Relaxed structures: InGaAl2P4

One point defect at a time was put into InGaAl2P4: Ga-on-Al antisite; P vacancy. The perfect cell has 40 atoms. Its lattice was held, and the atoms relaxed.

InGaAl2P4 (I-42m), relaxed in r2SCAN:
{"group": "I-42m", "cell": {"a": 5.585, "c": 11.096}, "sites": [["Al", "4d", 0, 0.5, 0.25], ["Ga", "2a", 0, 0, 0], ["In", "2b", 0, 0, 0.5], ["P", "8i", 0.2363, 0.2363, 0.1306]]}

InGaAl2P4 (I-42m), relaxed in PBEsol:
{"group": "I-42m", "cell": {"a": 5.571, "c": 11.063}, "sites": [["Al", "4d", 0, 0.5, 0.25], ["Ga", "2a", 0, 0, 0], ["In", "2b", 0, 0, 0.5], ["P", "8i", 0.2364, 0.2364, 0.1304]]}

A neutral Ga-on-Al antisite in InGaAl2P4 (I-42m), 40-atom cell, relaxed in r2SCAN:
{"group": "I-4", "cell": {"a": 12.488, "c": 11.096}, "sites": [["Al", "2a", 0, 0, 0], ["Al", "8g", 0.0999, 0.3001, 0.0001], ["Al", "8g", 0.1001, 0.2998, 0.5003], ["Ga", "2b", 0, 0, 0.5], ["Ga", "2c", 0, 0.5, 0.25], ["Ga", "8g", 0.0998, 0.8002, 0.7498], ["In", "2d", 0, 0.5, 0.75], ["In", "8g", 0.1, 0.8, 0.2499], ["P", "8g", 0.0418, 0.1528, 0.8807], ["P", "8g", 0.0475, 0.6417, 0.1194], ["P", "8g", 0.0527, 0.6583, 0.6194], ["P", "8g", 0.058, 0.1472, 0.3805], ["P", "8g", 0.2418, 0.753, 0.8804]]}

A neutral Ga-on-Al antisite in InGaAl2P4 (I-42m), 40-atom cell, relaxed in PBEsol:
{"group": "I-4", "cell": {"a": 12.458, "c": 11.063}, "sites": [["Al", "2a", 0, 0, 0], ["Al", "8g", 0.0999, 0.3001, 0.0001], ["Al", "8g", 0.1001, 0.2997, 0.5003], ["Ga", "2b", 0, 0, 0.5], ["Ga", "2c", 0, 0.5, 0.25], ["Ga", "8g", 0.0998, 0.8003, 0.7497], ["In", "2d", 0, 0.5, 0.75], ["In", "8g", 0.1, 0.8, 0.2499], ["P", "8g", 0.0419, 0.1528, 0.8804], ["P", "8g", 0.0476, 0.6417, 0.1196], ["P", "8g", 0.0527, 0.6582, 0.6196], ["P", "8g", 0.0578, 0.1471, 0.3804], ["P", "8g", 0.2418, 0.753, 0.8801]]}

A neutral P vacancy in InGaAl2P4 (I-42m), 40-atom cell, relaxed in r2SCAN:
39
Lattice="-2.7925 -8.3774 -5.5482 2.7925 8.3774 -5.5482 8.3774 -2.7925 5.5482" pbc="T T T"
Al -0.035 -2.784 -8.275
Al 2.692 -0.156 -8.213
P 1.463 -4.107 -6.955
P 4.185 -1.532 -6.993
In 0.573 0.321 -5.975
Ga 2.582 2.701 -5.554
In 0.01 -5.634 -5.524
Ga 2.824 -2.803 -5.508
In 5.575 0.026 -5.537
P 1.473 -1.4 -4.177
P 7.057 -1.498 -4.07
P 4.08 1.485 -4.102
P 4.085 6.996 -4.115
P 1.38 -7.13 -3.982
P 4.098 -4.138 -4.043
P 1.445 4.131 -4.047
Al 8.142 0.202 -2.897
Al 0.026 -2.747 -2.799
Al 2.797 -0.022 -2.775
Al 5.547 2.823 -2.777
Al 2.747 -5.62 -2.735
Al 5.589 -2.827 -2.707
P 1.205 -4.337 -1.452
P 1.321 1.318 -1.452
P 4.283 -6.896 -1.431
P 7.025 -4.158 -1.376
P 4.242 -1.344 -1.422
P 6.822 1.355 -1.368
P 9.855 4.264 -1.445
Ga 5.63 -5.526 -0.018
In 2.743 -2.864 -0.029
Ga 0.022 -0.004 -0.005
In 8.383 2.811 0.035
Ga 5.548 -0.071 0.089
P 7.072 -1.391 1.302
P 4.268 -4.266 1.45
P 6.917 -6.906 1.463
Al 5.682 -2.788 2.686
Al 8.347 -0.014 2.762

A neutral P vacancy in InGaAl2P4 (I-42m), 40-atom cell, relaxed in PBEsol:
39
Lattice="-2.7856 -8.3569 -5.5317 2.7856 8.3569 -5.5317 8.3569 -2.7856 5.5317" pbc="T T T"
Al -0.037 -2.791 -8.264
Al 2.677 -0.144 -8.153
P 4.191 -1.522 -6.961
P 1.455 -4.104 -6.938
In 0.514 0.277 -5.992
Ga 2.565 2.744 -5.613
Ga -2.769 -8.351 -5.52
In 0.008 -5.613 -5.495
Ga 2.816 -2.793 -5.504
In 5.585 0.021 -5.491
P 1.462 -1.382 -4.187
P 4.032 1.495 -4.141
P 1.427 4.115 -4.064
P 4.081 6.985 -4.093
P 1.368 -7.114 -3.958
P 4.085 -4.119 -4.035
P 7.068 -1.479 -4.021
Al 0.026 -2.722 -2.805
Al 2.782 -0.009 -2.781
Al 5.516 2.806 -2.791
Al 2.749 -5.607 -2.729
Al 5.578 -2.816 -2.704
Al 8.243 0.121 -2.735
P 1.225 -4.291 -1.465
P 4.275 -6.89 -1.426
P 6.989 -4.176 -1.374
P 4.232 -1.326 -1.426
P 1.319 1.318 -1.441
P 6.789 1.352 -1.368
P 9.831 4.26 -1.432
Ga 5.612 -5.543 0.003
In 2.752 -2.838 -0.025
In 8.34 2.811 0.021
Ga 5.53 -0.059 0.093
P 7.059 -1.401 1.274
P 4.254 -4.259 1.443
P 6.9 -6.902 1.485
Al 5.67 -2.782 2.674
Al 8.326 -0.027 2.745
